Relaxed structures: CdHgSeTe

In CdHgSeTe, one Se atom in 7 was replaced by Cl, As or Bi. All runs used one cell of 28 atoms, in which the atoms and the lattice relaxed.

Cl substituting for Se in CdHgSeTe (R3m), 1 in 7, relaxed in PBE:
{"group": "R3", "cell": {"a": 12.117, "c": 22.476}, "sites": [["Cd", "3a", 0, 0, 0.5049], ["Cd", "9b", 0.0482, 0.2402, 0.1724], ["Cd", "9b", 0.1326, 0.7153, 0.5023], ["Cl", "3a", 0, 0, 0.8635], ["Hg", "3a", 0, 0, 0.0268], ["Hg", "9b", 0.054, 0.2401, 0.6603], ["Hg", "9b", 0.1396, 0.7068, 0.9937], ["Se", "9b", 0.0488, 0.2385, 0.5397], ["Se", "9b", 0.144, 0.7147, 0.8728], ["Te", "3a", 0, 0, 0.3758], ["Te", "9b", 0.052, 0.2482, 0.0434], ["Te", "9b", 0.1474, 0.7176, 0.3752]]}

As substituting for Se in CdHgSeTe (R3m), 1 in 7, relaxed in PBE:
{"group": "R3", "cell": {"a": 11.948, "c": 22.466}, "sites": [["As", "3a", 0, 0, 0.1327], ["Cd", "3a", 0, 0, 0.4935], ["Cd", "9b", 0.0474, 0.813, 0.1602], ["Cd", "9b", 0.1416, 0.4278, 0.4935], ["Hg", "3a", 0, 0, 0.0194], ["Hg", "9b", 0.0551, 0.8136, 0.6726], ["Hg", "9b", 0.1433, 0.4282, 0.0043], ["Se", "9b", 0.0469, 0.8094, 0.7926], ["Se", "9b", 0.1436, 0.4295, 0.1251], ["Te", "3a", 0, 0, 0.6227], ["Te", "9b", 0.0496, 0.807, 0.2902], ["Te", "9b", 0.1469, 0.4357, 0.6221]]}

Bi substituting for Se in CdHgSeTe (R3m), 1 in 7, relaxed in PBE:
{"group": "R3", "cell": {"a": 12.073, "c": 22.485}, "sites": [["Bi", "3a", 0, 0, 0.1377], ["Cd", "3a", 0, 0, 0.4935], ["Cd", "9b", 0.0524, 0.7957, 0.1621], ["Cd", "9b", 0.1384, 0.4274, 0.494], ["Hg", "3a", 0, 0, 0.0138], ["Hg", "9b", 0.0561, 0.8161, 0.6727], ["Hg", "9b", 0.1442, 0.4288, 0.002], ["Se", "9b", 0.043, 0.8111, 0.7928], ["Se", "9b", 0.1442, 0.4339, 0.1237], ["Te", "3a", 0, 0, 0.6227], ["Te", "9b", 0.0501, 0.8048, 0.2917], ["Te", "9b", 0.1442, 0.432, 0.6218]]}
